Relaxed structures: GeNb2SiSb2

In GeNb2SiSb2, a fraction x of the Si atoms was replaced by Ga. Every composition used one cell of 12 atoms with 2 of these sites, and the atoms and the lattice relaxed.

GeNb2SiSb2 (P-4m2), relaxed in r2SCAN-L (VASP):
{"group": "P-4m2", "cell": {"a": 3.702, "c": 8.239}, "sites": [["Ge", "1a", 0, 0, 0], ["Nb", "2g", 0, 0.5, 0.7577], ["Sb", "2g", 0, 0.5, 0.3849], ["Si", "1b", 0.5, 0.5, 0]]}

GeNb2SiSb2 (P-4m2), relaxed in revTPSS (VASP):
{"group": "P-4m2", "cell": {"a": 3.665, "c": 8.195}, "sites": [["Ge", "1a", 0, 0, 0], ["Nb", "2g", 0, 0.5, 0.7572], ["Sb", "2g", 0, 0.5, 0.3861], ["Si", "1b", 0.5, 0.5, 0]]}

Ge2Nb4GaSiSb4 (I-42m), relaxed in PBEsol (our DFT code):
{"group": "I-42m", "cell": {"a": 5.185, "c": 16.47}, "sites": [["Ga", "2a", 0, 0, 0], ["Ge", "4c", 0, 0.5, 0], ["Nb", "8i", 0.2445, 0.2445, 0.3774], ["Sb", "8i", 0.246, 0.246, 0.1931], ["Si", "2b", 0, 0, 0.5]]}

Ge2Nb4GaSiSb4 (I-42m), relaxed in r2SCAN-L (VASP):
{"group": "I-42m", "cell": {"a": 5.246, "c": 16.581}, "sites": [["Ga", "2a", 0, 0, 0], ["Ge", "4c", 0, 0.5, 0], ["Nb", "8i", 0.2445, 0.2445, 0.3773], ["Sb", "8i", 0.2459, 0.2459, 0.1928], ["Si", "2b", 0, 0, 0.5]]}

Ge2Nb4GaSiSb4 (I-42m), relaxed in revTPSS (VASP):
{"group": "I-42m", "cell": {"a": 5.189, "c": 16.507}, "sites": [["Ga", "2a", 0, 0, 0], ["Ge", "4c", 0, 0.5, 0], ["Nb", "8i", 0.2446, 0.2446, 0.3773], ["Sb", "8i", 0.246, 0.246, 0.1936], ["Si", "2b", 0, 0, 0.5]]}

Ge2Nb4GaSiSb4 (I-42m), relaxed in HSE06 (our DFT code):
{"group": "I-42m", "cell": {"a": 5.203, "c": 16.468}, "sites": [["Ga", "2a", 0, 0, 0], ["Ge", "4c", 0, 0.5, 0], ["Nb", "8i", 0.2442, 0.2442, 0.377], ["Sb", "8i", 0.2458, 0.2458, 0.1934], ["Si", "2b", 0, 0, 0.5]]}

GeNb2GaSb2 (P-4m2), relaxed in PBEsol (our DFT code):
{"group": "P-4m2", "cell": {"a": 3.679, "c": 8.279}, "sites": [["Ga", "1b", 0.5, 0.5, 0], ["Ge", "1a", 0, 0, 0], ["Nb", "2g", 0, 0.5, 0.7511], ["Sb", "2g", 0, 0.5, 0.3862]]}

GeNb2GaSb2 (P-4m2), relaxed in r2SCAN-L (VASP):
{"group": "P-4m2", "cell": {"a": 3.724, "c": 8.333}, "sites": [["Ga", "1b", 0.5, 0.5, 0], ["Ge", "1a", 0, 0, 0], ["Nb", "2g", 0, 0.5, 0.7507], ["Sb", "2g", 0, 0.5, 0.3847]]}

GeNb2GaSb2 (P-4m2), relaxed in HSE06 (our DFT code):
{"group": "P-4m2", "cell": {"a": 3.694, "c": 8.284}, "sites": [["Ga", "1b", 0.5, 0.5, 0], ["Ge", "1a", 0, 0, 0], ["Nb", "2g", 0, 0.5, 0.7503], ["Sb", "2g", 0, 0.5, 0.386]]}
